Relaxed structures: ZrCo4Au

In ZrCo4Au, one Co atom in 16 was replaced by Al, Ir or Pt. All runs used one cell of 24 atoms, in which the atoms and the lattice relaxed.

ZrCo4Au (F-43m), spin-polarized, relaxed in r2SCAN:
{"group": "F-43m", "cell": {"a": 6.859}, "sites": [["Au", "4d", 0.25, 0.25, 0.75], ["Co", "16e", 0.1258, 0.1258, 0.3742], ["Zr", "4a", 0, 0, 0]]}

ZrCo4Au (F-43m), spin-polarized, relaxed in PBEsol:
{"group": "F-43m", "cell": {"a": 6.764}, "sites": [["Au", "4d", 0.25, 0.25, 0.75], ["Co", "16e", 0.1245, 0.1245, 0.3755], ["Zr", "4a", 0, 0, 0]]}

ZrCo4Au (F-43m), spin-polarized, relaxed in r2SCAN+rVV10:
{"group": "F-43m", "cell": {"a": 6.834}, "sites": [["Au", "4d", 0.25, 0.25, 0.75], ["Co", "16e", 0.1257, 0.1257, 0.3743], ["Zr", "4a", 0, 0, 0]]}

ZrCo4Au (F-43m), spin-polarized, relaxed in HSE06:
{"group": "F-43m", "cell": {"a": 6.995}, "sites": [["Au", "4d", 0.25, 0.25, 0.75], ["Co", "16e", 0.1296, 0.1296, 0.3704], ["Zr", "4a", 0, 0, 0]]}

Al substituting for Co in ZrCo4Au (F-43m), 1 in 16, spin-polarized, relaxed in r2SCAN:
{"group": "R3m", "cell": {"a": 9.702, "c": 11.983}, "sites": [["Al", "3a", 0, 0, 0.38], ["Au", "3a", 0, 0, 0.7491], ["Au", "9b", 0.1672, 0.3345, 0.0828], ["Co", "9b", 0.0853, 0.1705, 0.5453], ["Co", "9b", 0.1639, 0.0819, 0.2082], ["Co", "9b", 0.1694, 0.3388, 0.7083], ["Co", "18c", 0.0834, 0.416, 0.5412], ["Zr", "3a", 0, 0, 0.9977], ["Zr", "9b", 0.1692, 0.3384, 0.3307]]}

Al substituting for Co in ZrCo4Au (F-43m), 1 in 16, spin-polarized, relaxed in PBEsol:
{"group": "R3m", "cell": {"a": 9.596, "c": 11.716}, "sites": [["Al", "3a", 0, 0, 0.3773], ["Au", "3a", 0, 0, 0.7513], ["Au", "9b", 0.1671, 0.3342, 0.0825], ["Co", "9b", 0.0836, 0.1671, 0.5443], ["Co", "9b", 0.1669, 0.0834, 0.2068], ["Co", "9b", 0.1679, 0.3358, 0.7093], ["Co", "18c", 0.0006, 0.25, 0.8749], ["Zr", "3a", 0, 0, 0.9993], ["Zr", "9b", 0.1705, 0.341, 0.3314]]}

Al substituting for Co in ZrCo4Au (F-43m), 1 in 16, spin-polarized, relaxed in r2SCAN+rVV10:
{"group": "R3m", "cell": {"a": 9.668, "c": 11.935}, "sites": [["Al", "3a", 0, 0, 0.3797], ["Au", "3a", 0, 0, 0.7493], ["Au", "9b", 0.1672, 0.3344, 0.0828], ["Co", "9b", 0.0851, 0.1703, 0.5452], ["Co", "9b", 0.1641, 0.0821, 0.2081], ["Co", "9b", 0.1693, 0.3386, 0.7084], ["Co", "18c", 0.0834, 0.4162, 0.5412], ["Zr", "3a", 0, 0, 0.9978], ["Zr", "9b", 0.1693, 0.3386, 0.3309]]}

Al substituting for Co in ZrCo4Au (F-43m), 1 in 16, spin-polarized, relaxed in HSE06:
{"group": "R3m", "cell": {"a": 9.87, "c": 12.18}, "sites": [["Al", "3a", 0, 0, 0.3824], ["Au", "3a", 0, 0, 0.7493], ["Au", "9b", 0.0021, 0.5011, 0.7515], ["Co", "9b", 0.0867, 0.1734, 0.5475], ["Co", "9b", 0.1617, 0.0809, 0.2105], ["Co", "9b", 0.1702, 0.3403, 0.702], ["Co", "18c", 0.0859, 0.4144, 0.5392], ["Zr", "3a", 0, 0, 0.0003], ["Zr", "9b", 0.1691, 0.3381, 0.3327]]}

Ir substituting for Co in ZrCo4Au (F-43m), 1 in 16, spin-polarized, relaxed in r2SCAN:
{"group": "R3m", "cell": {"a": 9.709, "c": 12.039}, "sites": [["Au", "3a", 0, 0, 0.7513], ["Au", "9b", 0.0076, 0.5038, 0.7505], ["Co", "9b", 0.0026, 0.5013, 0.3741], ["Co", "9b", 0.0851, 0.1702, 0.5478], ["Co", "9b", 0.171, 0.0855, 0.2039], ["Co", "18c", 0.0839, 0.416, 0.541], ["Ir", "3a", 0, 0, 0.3752], ["Zr", "3a", 0, 0, 0.9983], ["Zr", "9b", 0.0026, 0.5013, 0.0001]]}

Ir substituting for Co in ZrCo4Au (F-43m), 1 in 16, spin-polarized, relaxed in PBEsol:
{"group": "R3m", "cell": {"a": 9.595, "c": 11.848}, "sites": [["Au", "3a", 0, 0, 0.7508], ["Au", "9b", 0.0064, 0.5032, 0.7507], ["Co", "9b", 0.0002, 0.5001, 0.3748], ["Co", "9b", 0.0838, 0.1676, 0.5469], ["Co", "9b", 0.1697, 0.0849, 0.2038], ["Co", "18c", 0.0006, 0.2503, 0.874], ["Ir", "3a", 0, 0, 0.3759], ["Zr", "3a", 0, 0, 0.9981], ["Zr", "9b", 0.0002, 0.5001, 0.0008]]}

Ir substituting for Co in ZrCo4Au (F-43m), 1 in 16, spin-polarized, relaxed in r2SCAN+rVV10:
{"group": "R3m", "cell": {"a": 9.673, "c": 11.991}, "sites": [["Au", "3a", 0, 0, 0.7513], ["Au", "9b", 0.0073, 0.5037, 0.7505], ["Co", "9b", 0.0023, 0.5011, 0.3741], ["Co", "9b", 0.085, 0.1701, 0.5478], ["Co", "9b", 0.1708, 0.0854, 0.2038], ["Co", "18c", 0.0839, 0.4161, 0.541], ["Ir", "3a", 0, 0, 0.3753], ["Zr", "3a", 0, 0, 0.9983], ["Zr", "9b", 0.0022, 0.5011, 0.0002]]}

Ir substituting for Co in ZrCo4Au (F-43m), 1 in 16, spin-polarized, relaxed in HSE06:
{"group": "R3m", "cell": {"a": 9.91, "c": 12.158}, "sites": [["Au", "3a", 0, 0, 0.7506], ["Au", "9b", 0.0049, 0.5024, 0.7506], ["Co", "9b", 0.0049, 0.5024, 0.3708], ["Co", "9b", 0.0861, 0.1721, 0.5461], ["Co", "9b", 0.1745, 0.0872, 0.2013], ["Co", "18c", 0.0862, 0.414, 0.5438], ["Ir", "3a", 0, 0, 0.3724], ["Zr", "3a", 0, 0, 0.0029], ["Zr", "9b", 0.0039, 0.5019, 0.0016]]}

Pt substituting for Co in ZrCo4Au (F-43m), 1 in 16, spin-polarized, relaxed in r2SCAN:
{"group": "R3m", "cell": {"a": 9.689, "c": 12.143}, "sites": [["Au", "3a", 0, 0, 0.7501], ["Au", "9b", 0.0094, 0.5047, 0.7498], ["Co", "9b", 0.0867, 0.1735, 0.5511], ["Co", "9b", 0.1668, 0.3335, 0.709], ["Co", "9b", 0.1675, 0.0838, 0.204], ["Co", "18c", 0.0002, 0.2511, 0.873], ["Pt", "3a", 0, 0, 0.3804], ["Zr", "3a", 0, 0, 0.9935], ["Zr", "9b", 0.0057, 0.5029, 0.9988]]}

Pt substituting for Co in ZrCo4Au (F-43m), 1 in 16, spin-polarized, relaxed in PBEsol:
{"group": "R3m", "cell": {"a": 9.575, "c": 11.926}, "sites": [["Au", "3a", 0, 0, 0.7515], ["Au", "9b", 0.0068, 0.5034, 0.7506], ["Co", "9b", 0.0006, 0.5003, 0.3753], ["Co", "9b", 0.084, 0.1681, 0.549], ["Co", "9b", 0.1687, 0.0844, 0.2015], ["Co", "18c", 0.0005, 0.2505, 0.8741], ["Pt", "3a", 0, 0, 0.3761], ["Zr", "3a", 0, 0, 0.9968], ["Zr", "9b", 0.0003, 0.5001, 0.0006]]}

Pt substituting for Co in ZrCo4Au (F-43m), 1 in 16, spin-polarized, relaxed in r2SCAN+rVV10:
{"group": "R3m", "cell": {"a": 9.653, "c": 12.091}, "sites": [["Au", "3a", 0, 0, 0.7502], ["Au", "9b", 0.009, 0.5045, 0.7498], ["Co", "9b", 0.0865, 0.173, 0.5509], ["Co", "9b", 0.1667, 0.3334, 0.7091], ["Co", "9b", 0.1676, 0.0838, 0.2037], ["Co", "18c", 0.0001, 0.2509, 0.8732], ["Pt", "3a", 0, 0, 0.38], ["Zr", "3a", 0, 0, 0.9938], ["Zr", "9b", 0.0052, 0.5026, 0.9989]]}

Pt substituting for Co in ZrCo4Au (F-43m), 1 in 16, spin-polarized, relaxed in HSE06:
{"group": "R3m", "cell": {"a": 9.889, "c": 12.222}, "sites": [["Au", "3a", 0, 0, 0.7506], ["Au", "9b", 0.0114, 0.5057, 0.7507], ["Co", "9b", 0.0001, 0.5001, 0.3709], ["Co", "9b", 0.0845, 0.1689, 0.5511], ["Co", "9b", 0.1714, 0.0857, 0.203], ["Co", "18c", 0.0871, 0.4134, 0.5414], ["Pt", "3a", 0, 0, 0.3763], ["Zr", "3a", 0, 0, 0.9881], ["Zr", "9b", 0.0069, 0.5035, 0.0032]]}
